Magnetic moments of MnNiAs2O6 (C2/c)

The starting structure is that of Bi2MnNiO6 (C2), with Bi replaced by As.

VASP relaxed the atoms and the lattice in PBE+U, with PBE PAW potentials (O, Mn_pv, Ni_pv, As), a 520 eV cutoff, Gaussian smearing of 0.05 eV, U = 3.9 eV on Mn d, U = 6.2 eV on Ni d and 5×5×3 k-points along the computed cell's own vectors. r2SCAN was run once at that geometry, with no U, from the same starting spins. The spins are collinear and spin–orbit coupling is left out, so no moment has an orbital part. An atom's moment is the part within a sphere round it, so the atoms' moments needn't add up to the cell's. In a test, such moments on V to Ni lay typically 0.2 to 0.4 μB from measured ordered moments. In a test, a search of spin orders like the one below ended with antiparallel spins for three in four known antiferromagnets, and with parallel ones for seven in eight ferromagnets.

Computing times, on virtual CPUs of a shared Intel Xeon server
Method | k-points | Work | Runs | Total CPU time
PBE+U (VASP) | 5×5×3 | 1 cell of 20 atoms, relaxed | 10 | 5.3 h
r2SCAN (VASP) | 5×5×3 | 1 cell of 20 atoms, fixed geometry | 1 | 50 min
A total includes any relaxation, mostly from another method's geometry, and further runs for band edges, spin states, other properties or references, whose cells and meshes can differ.

The PBE+U formation energy is against the pure elements, each relaxed by the same method but with no U on Mn or Ni. It includes the fitted corrections of Wang et al. (2021) that the Materials Project uses: −0.687 eV for each O, −1.668 eV for each Mn and −2.541 eV for each Ni. In a test on known compounds, such values lay typically 0.05 eV per atom from measured enthalpies, and over 0.18 in one case of ten. It doesn't show whether the crystal is stable against other compounds.

The crystal is monoclinic (C2/c). Its 20-atom cell in POSCAR format:
MnNiAs2O6
1.0
4.8289 -2.8211 0.0677
4.8289 2.8211 0.0677
-2.8864 0 8.9013
O Mn Ni As
12 2 2 4
Direct
0.8386 0.9726 0.1647
0.0274 0.1614 0.8353
0.6657 0.5231 0.3353
0.4769 0.3343 0.6647
0.1046 0.5637 0.3841
0.4363 0.8954 0.6159
0.9417 0.3795 0.5878
0.6205 0.0583 0.4122
0.8838 0.4374 0.0878
0.5626 0.1162 0.9122
0.068 0.6003 0.8841
0.3997 0.932 0.1159
0.7522 0.7478 0.25
0.2522 0.2478 0.75
0.0137 0.9863 0
0.4906 0.5094 0.5
0.7238 0.9637 0.6014
0.0363 0.2762 0.3986
0.7805 0.532 0.8986
0.468 0.2195 0.1014

Spin moments in μB, in the same order of atoms:
PBE+U: −0.04 −0.04 −0.04 −0.04 −0.02 −0.02 −0.03 −0.03 −0.03 −0.03 −0.02 −0.02 3.28 3.28 1.78 1.78 0.02 0.02 0.02 0.02
r2SCAN: 0.02 0.02 0.02 0.02 0.03 0.03 0.02 0.02 0.02 0.02 0.03 0.03 3.03 3.03 1.66 1.66 0.02 0.02 0.02 0.02

Net spin moment of the 20-atom cell: PBE+U gives 10.00 μB, r2SCAN gives 10.00 μB
Formation energy: PBE+U gives −1.547 eV/atom
Volume: PBE+U gives 12.18 Å³ per atom

In PBE+U the state given has parallel spins, and a gap at the computed k-points. Its spins started with sizes of 5 μB on Mn and 1 μB on Ni. The crystal was first relaxed from a start with parallel spins, and two other patterns of signs were then tried at that geometry. The first state is the one given. The nearest other had antiparallel spins that don't cancel, with a net moment of 4.00 μB for this cell, and lay 31 meV per atom of Mn or Ni above it. An order that wasn't tried may lie lower. The relaxation kept the symmetry of the atoms and their starting spins. Any distortions of under 0.02 Å were then averaged out. The crystal started in the space group C2 and ended in C2/c.